Relaxed structures: RuNiSi2

A uniaxial stress strained RuNiSi2 along [010]. Positive strain is tensile. The atoms and the rest of the lattice relaxed, so that the only stress is the imposed one.

RuNiSi2 (P21), -2% uniaxial strain along [010], relaxed in r2SCAN (VASP):
{"group": "P2_1", "cell": {"a": 4.594, "b": 4.52, "c": 4.602, "beta": 90.16}, "sites": [["Ni", "2a", 0.3998, 0.1464, 0.3574], ["Ru", "2a", 0.1226, 0.3544, 0.8473], ["Si", "2a", 0.0904, 0.8437, 0.6507], ["Si", "2a", 0.4006, 0.6555, 0.1706]]}

RuNiSi2 (P21), -2% uniaxial strain along [010], relaxed in PBEsol (VASP):
{"group": "P2_1", "cell": {"a": 4.592, "b": 4.51, "c": 4.593, "beta": 90.19}, "sites": [["Ni", "2a", 0.4003, 0.1469, 0.3564], ["Ru", "2a", 0.1216, 0.3535, 0.8469], ["Si", "2a", 0.0907, 0.8437, 0.6512], ["Si", "2a", 0.4009, 0.656, 0.1688]]}

RuNiSi2 (P21), -1% uniaxial strain along [010], relaxed in r2SCAN (VASP):
{"group": "P2_1", "cell": {"a": 4.578, "b": 4.567, "c": 4.584, "beta": 90.04}, "sites": [["Ni", "2a", 0.3996, 0.1464, 0.3567], ["Ru", "2a", 0.1222, 0.3548, 0.8477], ["Si", "2a", 0.0917, 0.8432, 0.6515], ["Si", "2a", 0.4005, 0.6556, 0.1707]]}

RuNiSi2 (P21), -1% uniaxial strain along [010], relaxed in PBEsol (VASP):
{"group": "P2_1", "cell": {"a": 4.575, "b": 4.556, "c": 4.576, "beta": 90.08}, "sites": [["Ni", "2a", 0.4001, 0.1469, 0.3556], ["Ru", "2a", 0.1213, 0.3539, 0.8472], ["Si", "2a", 0.0919, 0.8432, 0.6521], ["Si", "2a", 0.4008, 0.656, 0.169]]}

RuNiSi2 (P21), +1% uniaxial strain along [010], relaxed in r2SCAN (VASP):
{"group": "P2_1", "cell": {"a": 4.547, "b": 4.659, "c": 4.553, "beta": 90.17}, "sites": [["Ni", "2a", 0.399, 0.8539, 0.6438], ["Ru", "2a", 0.1214, 0.6441, 0.1509], ["Si", "2a", 0.094, 0.1582, 0.3478], ["Si", "2a", 0.4005, 0.3438, 0.8297]]}

RuNiSi2 (P21), +1% uniaxial strain along [010], relaxed in PBEsol (VASP):
{"group": "P2_1", "cell": {"a": 4.543, "b": 4.648, "c": 4.545, "beta": 90.12}, "sites": [["Ni", "2a", 0.3995, 0.8535, 0.645], ["Ru", "2a", 0.1205, 0.6449, 0.1516], ["Si", "2a", 0.094, 0.158, 0.3472], ["Si", "2a", 0.4008, 0.3436, 0.8312]]}

RuNiSi2 (P21), +2% uniaxial strain along [010], relaxed in r2SCAN (VASP):
{"group": "P2_1", "cell": {"a": 4.531, "b": 4.705, "c": 4.538, "beta": 90.27}, "sites": [["Ni", "2a", 0.3987, 0.8542, 0.6437], ["Ru", "2a", 0.1211, 0.6434, 0.1499], ["Si", "2a", 0.095, 0.1592, 0.3478], ["Si", "2a", 0.4005, 0.3432, 0.8302]]}

RuNiSi2 (P21), +2% uniaxial strain along [010], relaxed in PBEsol (VASP):
{"group": "P2_1", "cell": {"a": 4.528, "b": 4.694, "c": 4.531, "beta": 90.22}, "sites": [["Ni", "2a", 0.3992, 0.8539, 0.6448], ["Ru", "2a", 0.1202, 0.6442, 0.1507], ["Si", "2a", 0.0949, 0.1588, 0.3471], ["Si", "2a", 0.4007, 0.3431, 0.8316]]}

RuNiSi2 (P21), +2% uniaxial strain along [010], other dimensions held, relaxed in r2SCAN (VASP):
{"group": "P2_1", "cell": {"a": 4.563, "b": 4.705, "c": 4.568, "beta": 90.07}, "sites": [["Ni", "2a", 0.3983, 0.8554, 0.6419], ["Ru", "2a", 0.1219, 0.643, 0.1496], ["Si", "2a", 0.0934, 0.1592, 0.3477], ["Si", "2a", 0.4007, 0.3424, 0.8305]]}

RuNiSi2 (P21), +2% uniaxial strain along [010], other dimensions held, relaxed in PBEsol (VASP):
{"group": "P2_1", "cell": {"a": 4.559, "b": 4.694, "c": 4.56, "beta": 90.03}, "sites": [["Ni", "2a", 0.3988, 0.8548, 0.6434], ["Ru", "2a", 0.1209, 0.644, 0.1504], ["Si", "2a", 0.0934, 0.1588, 0.347], ["Si", "2a", 0.4009, 0.3424, 0.8319]]}
